Relaxed structures: CuTiO3

In CuTiO3, one O atom in 18 (site 3 of 3) was replaced by N, F or P. All runs used one cell of 30 atoms, in which the atoms and the lattice relaxed.

CuTiO3 (P-1), spin-polarized, relaxed in r2SCAN:
{"group": "P-1", "cell": {"a": 4.895, "b": 5.101, "c": 5.25, "alpha": 65.68, "beta": 88.08, "gamma": 63.58}, "sites": [["Cu", "2i", 0.148, 0.207, 0.4496], ["O", "2i", 0.045, 0.0029, 0.2484], ["O", "2i", 0.3121, 0.2398, 0.7616], ["O", "2i", 0.3891, 0.377, 0.207], ["Ti", "2i", 0.3527, 0.7913, 0.0549]]}

CuTiO3 (P-1), spin-polarized, relaxed in HSEsol:
{"group": "P-1", "cell": {"a": 4.86, "b": 5.051, "c": 5.215, "alpha": 65.32, "beta": 88.31, "gamma": 63.25}, "sites": [["Cu", "2i", 0.1453, 0.2084, 0.4468], ["O", "2i", 0.0462, 0.0001, 0.2476], ["O", "2i", 0.3105, 0.2425, 0.7608], ["O", "2i", 0.3929, 0.374, 0.2074], ["Ti", "2i", 0.3531, 0.7917, 0.0542]]}

CuTiO3 (P-1), spin-polarized, relaxed in HSE06:
{"group": "P-1", "cell": {"a": 4.896, "b": 5.095, "c": 5.255, "alpha": 66.09, "beta": 87.95, "gamma": 63.77}, "sites": [["Cu", "2i", 0.1505, 0.2033, 0.4499], ["O", "2i", 0.0423, 0.0031, 0.2456], ["O", "2i", 0.3215, 0.2318, 0.7632], ["O", "2i", 0.3887, 0.3805, 0.2046], ["Ti", "2i", 0.3521, 0.7924, 0.0529]]}

N substituting for O (site 3 of 3) in CuTiO3 (P-1), 1 in 18, spin-polarized, relaxed in r2SCAN:
30
Lattice="-2.8773 2.4066 -4.6298 4.6518 -2.1909 -4.7848 -7.0722 -4.6418 -0.0113" pbc="T T T"
N -2.56 -2.246 -8.38
O -0.207 -0.303 -8.326
O -4.945 -3.82 -8.231
Cu -3.978 -2.545 -7.236
Cu -1.493 -4.147 -6.873
Cu 0.736 0.471 -6.83
O -5.306 -2.817 -5.885
O -0.493 -2.762 -5.909
O -3.111 -1.632 -5.885
O 1.797 -1.573 -5.929
O -2.96 -4.413 -5.687
O -0.758 0.19 -5.665
Ti -1.491 -1.355 -4.962
Ti 3.348 -1.366 -5.034
Ti -6.36 -1.319 -4.833
Ti -3.833 -3.104 -4.46
Ti 0.989 -3.072 -4.486
Ti -1.57 1.554 -4.428
O -4.527 -4.637 -3.757
O -2.357 -0.007 -3.77
O -2.238 -2.723 -3.622
O 0.038 -1.614 -3.575
O -7.069 -2.871 -3.537
O -4.797 -1.666 -3.519
Cu -6.025 -4.884 -2.609
Cu -3.812 -0.27 -2.565
Cu -1.293 -1.935 -2.134
O -0.285 -0.563 -1.17
O -5.047 -4.131 -1.123
O -2.787 -2.194 -0.958

N substituting for O (site 3 of 3) in CuTiO3 (P-1), 1 in 18, spin-polarized, relaxed in PBEsol:
30
Lattice="-2.8818 2.4468 -4.6524 4.613 -2.162 -4.7455 -7.0339 -4.6436 -0.0025" pbc="T T T"
N -2.584 -2.17 -8.373
O -0.24 -0.227 -8.318
O -4.97 -3.756 -8.213
Cu -3.986 -2.486 -7.226
Cu -1.526 -4.089 -6.856
Cu 0.695 0.517 -6.832
O -5.313 -2.796 -5.867
O -0.504 -2.745 -5.885
O -3.109 -1.615 -5.85
O 1.768 -1.55 -5.892
O -0.758 0.22 -5.655
O -2.951 -4.39 -5.65
Ti 3.319 -1.332 -4.99
Ti -1.504 -1.316 -4.933
Ti -6.339 -1.279 -4.832
Ti -3.828 -3.07 -4.463
Ti 0.97 -3.05 -4.473
Ti -1.579 1.59 -4.456
O -2.369 0.037 -3.777
O -4.526 -4.598 -3.741
O -2.23 -2.69 -3.611
O 0.028 -1.568 -3.553
O -7.046 -2.821 -3.547
O -4.78 -1.613 -3.52
Cu -5.982 -4.867 -2.58
Cu -3.786 -0.249 -2.559
Cu -1.304 -1.92 -2.134
O -0.282 -0.578 -1.173
O -5.034 -4.127 -1.098
O -2.756 -2.201 -0.949

N substituting for O (site 3 of 3) in CuTiO3 (P-1), 1 in 18, spin-polarized, relaxed in HSEsol:
30
Lattice="-2.8414 2.349 -4.5593 4.6254 -2.1808 -4.7537 -7.0269 -4.5952 -0.0178" pbc="T T T"
N -2.528 -2.275 -8.282
O -0.183 -0.352 -8.23
O -4.882 -3.818 -8.148
Cu -3.936 -2.563 -7.157
Cu -1.46 -4.136 -6.801
Cu 0.76 0.434 -6.744
O 1.796 -1.575 -5.878
O -5.249 -2.804 -5.824
O -0.477 -2.746 -5.849
O -3.077 -1.648 -5.837
O -2.939 -4.384 -5.64
O -0.751 0.169 -5.6
Ti 3.326 -1.367 -4.989
Ti -1.465 -1.367 -4.91
Ti -6.311 -1.346 -4.769
Ti 0.991 -3.06 -4.451
Ti -3.794 -3.091 -4.418
Ti -1.551 1.512 -4.37
O -4.483 -4.616 -3.73
O -2.323 -0.037 -3.725
O -2.223 -2.708 -3.588
O 0.039 -1.622 -3.551
O -7.013 -2.868 -3.5
O -4.759 -1.684 -3.48
Cu -5.994 -4.846 -2.604
Cu -3.791 -0.283 -2.541
Cu -1.273 -1.924 -2.103
O -0.279 -0.549 -1.151
O -5.01 -4.086 -1.129
O -2.779 -2.169 -0.943

N substituting for O (site 3 of 3) in CuTiO3 (P-1), 1 in 18, spin-polarized, relaxed in HSE06:
30
Lattice="-2.9078 2.465 -4.6965 4.6387 -2.17 -4.7764 -7.0564 -4.6272 -0.0017" pbc="T T T"
N -2.604 -2.149 -8.433
O -0.278 -0.18 -8.394
O -4.968 -3.722 -8.282
Cu -3.989 -2.491 -7.268
Cu -1.513 -4.076 -6.889
Cu 0.7 0.55 -6.887
O -5.293 -2.756 -5.918
O -0.491 -2.716 -5.908
O -3.098 -1.616 -5.929
O 1.811 -1.568 -5.945
O -2.969 -4.376 -5.686
O -0.784 0.225 -5.698
Ti -1.503 -1.306 -4.982
Ti 3.323 -1.338 -5.033
Ti -6.378 -1.257 -4.866
Ti -3.842 -3.061 -4.497
Ti 0.968 -3.049 -4.489
Ti -1.597 1.605 -4.488
O -4.532 -4.576 -3.777
O -2.373 0.052 -3.823
O -7.109 -2.78 -3.578
O -2.285 -2.634 -3.644
O -4.831 -1.62 -3.566
O 0.007 -1.583 -3.6
Cu -6.014 -4.87 -2.603
Cu -3.818 -0.254 -2.596
Cu -1.307 -1.895 -2.14
O -0.272 -0.55 -1.155
O -4.995 -4.165 -1.107
O -2.792 -2.198 -0.936

F substituting for O (site 3 of 3) in CuTiO3 (P-1), 1 in 18, spin-polarized, relaxed in r2SCAN:
30
Lattice="-2.8554 2.2958 -4.5983 4.738 -2.1661 -4.8627 -7.2104 -4.6331 0.0038" pbc="T T T"
F -2.546 -2.249 -8.482
O -5.075 -3.957 -8.28
O -0.161 -0.512 -8.3
Cu -4.143 -2.508 -7.295
Cu -1.46 -4.201 -6.908
Cu 0.763 0.356 -6.825
O -0.486 -2.771 -5.963
O 1.855 -1.621 -5.894
O -2.998 -4.421 -5.763
O -5.454 -2.889 -5.843
O -3.11 -1.713 -5.79
O -0.757 0.138 -5.664
Ti -3.659 -5.947 -5.046
Ti -6.386 -1.561 -4.951
Ti -1.468 -1.43 -4.973
Ti 1.174 -2.897 -4.684
Ti -3.831 -3.071 -4.442
Ti -1.586 1.469 -4.402
O -4.562 -4.659 -3.791
O -2.286 -0.074 -3.686
O -2.217 -2.858 -3.593
O -7.181 -2.804 -3.553
O 0.09 -1.686 -3.598
O -4.868 -1.732 -3.51
Cu -6.105 -4.915 -2.638
Cu -3.868 -0.279 -2.6
Cu -1.29 -1.965 -2.113
O -0.272 -0.557 -1.178
O -5.185 -4.012 -1.15
O -2.846 -2.225 -0.944

F substituting for O (site 3 of 3) in CuTiO3 (P-1), 1 in 18, spin-polarized, relaxed in PBEsol:
30
Lattice="-2.8643 2.3461 -4.6238 4.7025 -2.133 -4.8182 -7.1707 -4.6275 0.0187" pbc="T T T"
F -2.584 -2.15 -8.475
O -0.193 -0.412 -8.301
O -5.074 -3.854 -8.247
Cu -4.128 -2.44 -7.256
Cu -1.49 -4.142 -6.875
Cu 0.722 0.408 -6.825
O -0.498 -2.735 -5.938
O 1.828 -1.585 -5.867
O -5.439 -2.854 -5.835
O -3.115 -1.677 -5.772
O -2.983 -4.386 -5.711
O -0.756 0.171 -5.645
Ti -3.652 -5.905 -4.984
Ti -6.368 -1.511 -4.946
Ti -1.477 -1.383 -4.94
Ti 1.151 -2.862 -4.661
Ti -3.827 -3.031 -4.432
Ti -1.602 1.518 -4.431
O -4.57 -4.608 -3.771
O -2.312 -0.017 -3.703
O -2.217 -2.806 -3.579
O -7.16 -2.742 -3.559
O 0.074 -1.637 -3.571
O -4.859 -1.668 -3.505
Cu -6.067 -4.886 -2.603
Cu -3.842 -0.246 -2.589
Cu -1.3 -1.959 -2.101
O -0.272 -0.565 -1.177
O -5.156 -4.023 -1.124
O -2.822 -2.231 -0.927

P substituting for O (site 3 of 3) in CuTiO3 (P-1), 1 in 18, spin-polarized, relaxed in r2SCAN:
30
Lattice="-2.7032 2.6171 -5.1959 5.2983 -2.0261 -5.7389 -7.4806 -4.6235 0.7281" pbc="T T T"
O -4.364 -3.354 -9.443
Cu -0.01 0.077 -8.019
Cu -2.334 -4.193 -7.747
Cu -4.789 -2.957 -7.734
P -1.499 -2.054 -7.351
O 2.413 -1.538 -6.938
O -0.299 -2.457 -6.437
O -2.522 -1.5 -6.297
O -0.594 0.289 -6.305
O -2.914 -4.236 -6.036
O -5.135 -2.589 -6.006
Ti 1.589 -2.497 -5.659
Ti -3.31 -5.822 -5.099
Ti -6.125 -1.402 -5.027
Ti -3.576 -2.825 -4.753
Ti -8.795 -2.703 -4.829
Ti -1.039 -0.92 -4.849
O 3.157 -2.383 -4.591
O 0.733 -1.249 -4.366
O -1.786 0.527 -4.086
O -4.476 -1.299 -3.973
O -4.109 -4.292 -3.851
O -1.918 -2.364 -3.899
O -7.108 -2.332 -3.737
Cu -3.42 -0.055 -2.965
Cu -5.588 -4.731 -2.629
Cu -1.241 -1.736 -2.296
O -0.349 -0.604 -1.159
O -5.129 -4.296 -0.874
O -3.521 -2.234 -0.22

P substituting for O (site 3 of 3) in CuTiO3 (P-1), 1 in 18, spin-polarized, relaxed in PBEsol:
30
Lattice="-2.7147 2.6408 -5.2011 5.2806 -2.0124 -5.7075 -7.4472 -4.5919 0.7318" pbc="T T T"
O -4.35 -3.272 -9.431
Cu -0.077 0.073 -8.023
Cu -2.367 -4.123 -7.731
Cu -4.774 -2.91 -7.724
P -1.489 -2.001 -7.324
O 2.422 -1.515 -6.914
O -0.301 -2.438 -6.396
O -2.526 -1.459 -6.262
O -0.605 0.301 -6.302
O -2.906 -4.186 -6.017
O -5.119 -2.556 -6.001
Ti 1.572 -2.468 -5.644
Ti -3.307 -5.764 -5.05
Ti -6.108 -1.363 -5.015
Ti -3.563 -2.783 -4.751
Ti -8.783 -2.65 -4.84
Ti -1.041 -0.881 -4.83
O 3.141 -2.358 -4.564
O 0.73 -1.218 -4.353
O -1.786 0.574 -4.081
O -4.462 -1.253 -3.974
O -1.913 -2.333 -3.882
O -4.087 -4.254 -3.836
O -7.097 -2.275 -3.733
Cu -3.396 -0.064 -2.941
Cu -5.546 -4.718 -2.603
Cu -1.253 -1.678 -2.305
O -0.357 -0.61 -1.142
O -5.08 -4.282 -0.867
O -3.523 -2.222 -0.181

P substituting for O (site 3 of 3) in CuTiO3 (P-1), 1 in 18, spin-polarized, relaxed in HSEsol:
30
Lattice="-2.7354 2.6538 -5.2235 5.2266 -1.9965 -5.67 -7.4137 -4.5908 0.7" pbc="T T T"
O -4.423 -3.269 -9.453
Cu -0.003 0.098 -8.013
Cu -2.409 -4.153 -7.719
Cu -4.803 -2.872 -7.737
P -1.521 -2.032 -7.286
O 2.396 -1.528 -6.877
O -0.349 -2.408 -6.35
O -2.553 -1.47 -6.269
O -0.675 0.314 -6.334
O -2.923 -4.173 -5.991
O -5.109 -2.517 -6.004
Ti 1.553 -2.448 -5.621
Ti -3.298 -5.762 -5.097
Ti -6.118 -1.338 -5.053
Ti -1.076 -0.852 -4.859
Ti -3.604 -2.751 -4.751
Ti -8.769 -2.656 -4.848
O 3.091 -2.291 -4.565
O 0.708 -1.138 -4.382
O -1.762 0.598 -4.129
O -4.521 -1.286 -3.986
O -1.957 -2.258 -3.914
O -4.138 -4.212 -3.838
O -7.13 -2.223 -3.793
Cu -3.496 -0.132 -2.877
Cu -5.522 -4.716 -2.646
Cu -1.253 -1.667 -2.311
O -0.297 -0.563 -1.191
O -5.038 -4.323 -0.918
O -3.515 -2.218 -0.168
